Relaxed structures: ZnBi2O6

A uniaxial stress strained ZnBi2O6 along [010]. Positive strain is tensile. Indices refer to the conventional cell of the ordered crystal (Pmn21). The atoms and the rest of the lattice relaxed, so that the only stress is the imposed one.

ZnBi2O6 (Pmn21), relaxed in PBE (VASP):
{"group": "Pmn2_1", "cell": {"a": 7.986, "b": 5.848, "c": 5.413}, "sites": [["Bi", "4b", 0.2475, 0.2411, 0.0095], ["O", "2a", 0, 0.3212, 0.8801], ["O", "2a", 0, 0.7858, 0.6777], ["O", "4b", 0.1669, 0.4875, 0.2783], ["O", "4b", 0.1782, 0.9258, 0.1692], ["Zn", "2a", 0, 0.6777, 0.0382]]}

ZnBi2O6 (Pmn21), -2.4% uniaxial strain along [010], relaxed in PBE (VASP):
{"group": "Pmn2_1", "cell": {"a": 7.996, "b": 5.708, "c": 5.476}, "sites": [["Bi", "4b", 0.2493, 0.2424, 0.0072], ["O", "2a", 0, 0.3298, 0.8843], ["O", "2a", 0, 0.7936, 0.6717], ["O", "4b", 0.1667, 0.4745, 0.2891], ["O", "4b", 0.179, 0.9202, 0.1639], ["Zn", "2a", 0, 0.6792, 0.0338]]}

ZnBi2O6 (Pmn21), -1.2% uniaxial strain along [010], relaxed in PBE (VASP):
{"group": "Pmn2_1", "cell": {"a": 7.991, "b": 5.778, "c": 5.444}, "sites": [["Bi", "4b", 0.2484, 0.2417, 0.0083], ["O", "2a", 0, 0.3257, 0.8821], ["O", "2a", 0, 0.7897, 0.675], ["O", "4b", 0.1666, 0.4812, 0.2838], ["O", "4b", 0.1786, 0.9229, 0.1663], ["Zn", "2a", 0, 0.6777, 0.0363]]}

ZnBi2O6 (Pmn21), +1.2% uniaxial strain along [010], relaxed in PBE (VASP):
{"group": "Pmn2_1", "cell": {"a": 7.98, "b": 5.918, "c": 5.386}, "sites": [["Bi", "4b", 0.2465, 0.2409, 0.0108], ["O", "2a", 0, 0.316, 0.8779], ["O", "2a", 0, 0.7817, 0.6799], ["O", "4b", 0.1674, 0.4938, 0.2725], ["O", "4b", 0.1777, 0.9291, 0.1729], ["Zn", "2a", 0, 0.6801, 0.04]]}

ZnBi2O6 (Pmn21), +2.4% uniaxial strain along [010], relaxed in PBE (VASP):
{"group": "Pmn2_1", "cell": {"a": 7.975, "b": 5.988, "c": 5.368}, "sites": [["Bi", "4b", 0.2451, 0.242, 0.0123], ["O", "2a", 0, 0.3052, 0.8729], ["O", "2a", 0, 0.7759, 0.6822], ["O", "4b", 0.1674, 0.5022, 0.2632], ["O", "4b", 0.1769, 0.9351, 0.1803], ["Zn", "2a", 0, 0.6909, 0.0435]]}

ZnBi2O6 (Pmn21), +2.4% uniaxial strain along [010], other dimensions held, relaxed in PBE (VASP):
{"group": "Pmn2_1", "cell": {"a": 7.986, "b": 5.988, "c": 5.413}, "sites": [["Bi", "4b", 0.2454, 0.2428, 0.0119], ["O", "2a", 0, 0.3034, 0.8739], ["O", "2a", 0, 0.7739, 0.6827], ["O", "4b", 0.1675, 0.505, 0.2594], ["O", "4b", 0.1767, 0.9379, 0.1835], ["Zn", "2a", 0, 0.696, 0.0441]]}
